Crystal record: BaSrLa2CoTe2O12 (R3)

BaSrLa2CoTe2O12 was built from Ba2La2CoTe2O12 (R-3) by replacing 50% of the Ba by Sr in an ordered pattern.

Method
Structure relaxed by HSE06 in our DFT code. Also run on that structure: PBEsol+SOC (VASP). Relaxed separately: r2SCAN (our DFT code).

Computing times, on virtual CPUs of a shared AMD EPYC server
Method | k-points | One run
HSE06 (our DFT code) | 3×3×3 | 2.7 min on 2 CPUs
r2SCAN (our DFT code) | 4×4×4 | 2.7 min on 1 CPU
PBEsol+SOC (VASP) | 4×4×4 | not given
OFR2 (VASP) | 4×4×4 | not given
r2SCAN+rVV10 (our DFT code) | 4×4×4 | 88 s on 2 CPUs
B3PW91 (VASP) | 2×2×2 | not given
PBEsol+DMFT (w2dynamics) | 8×8×8 | not given
One run is the wall time to compute the 19-atom cell from scratch, at fixed geometry with those k-points, plus any analysis of its bands, orbitals and charges, which differs between methods. Semilocal runs correct the energies, forces and stresses of HSE06 (our DFT code) for a coarse k-mesh, and a single run's time leaves them out. DMFT's k-points and times are for primitive cells, which can have fewer atoms, and one run covers its bands and all the iterations of its loop.

The HSE06 k-mesh is coarse, which can put its gap about 0.05 eV off. The spins were started parallel, and another order may lie lower.

Structure
data_BaSrLa2CoTe2O12
_symmetry_space_group_name_H-M 'R3'
_symmetry_Int_Tables_number 146
_cell_length_a 5.687
_cell_length_b 5.687
_cell_length_c 27.387
_cell_angle_alpha 90
_cell_angle_beta 90
_cell_angle_gamma 120
loop_
_atom_site_label
_atom_site_fract_x
_atom_site_fract_y
_atom_site_fract_z
O1 0.127 0.3371 0.2166
O2 0.0082 0.5747 0.1157
O3 0.0285 0.5778 0.2948
O4 0.111 0.3669 0.0375
Co1 0 0 0.0011
Te1 0 0 0.4154
Te2 0 0 0.5843
Sr1 0 0 0.142
Ba1 0 0 0.863
La1 0 0 0.2895
La2 0 0 0.7111

Properties
Property | Method and value
Band gap (eV) | HSE06 gives 4.06, r2SCAN gives 1.65, PBEsol+SOC gives 0.30
Formation energy (eV/atom) | HSE06 gives −2.308, r2SCAN gives −2.416
Spin moment per atom (μB) | HSE06 gives 0.16, r2SCAN gives 0.16, PBEsol+SOC gives 0.16
Volume per atom (Å³) | HSE06 gives 13.46, r2SCAN gives 13.44
Bulk modulus (GPa) | HSE06 gives 108, r2SCAN gives 112
Harmonic-mean electron mass (m_e) | r2SCAN gives 4.593

LDA+U in the program VASP disagrees on the harmonic-mean electron mass, giving 0.620 m_e. Dynamical mean-field theory (PBEsol+DMFT in w2dynamics; U = 8.1 eV and J = 0.88 eV on Co d; a static U of 8 eV on O p and 2 eV on Te p; no 4f states) describes the paramagnet at 600 K. Such results depend on U and J, and a gap is typically 0.6 eV off. The paramagnet is an insulator, whose states are 91% Co d just below the gap and 1% just above. It has a gap of about 3.0 eV and unscreened d moments of up to 2.9 μB.

Stability
At 0 K, PBEsol in our DFT code finds no imaginary vibration at the zone centre.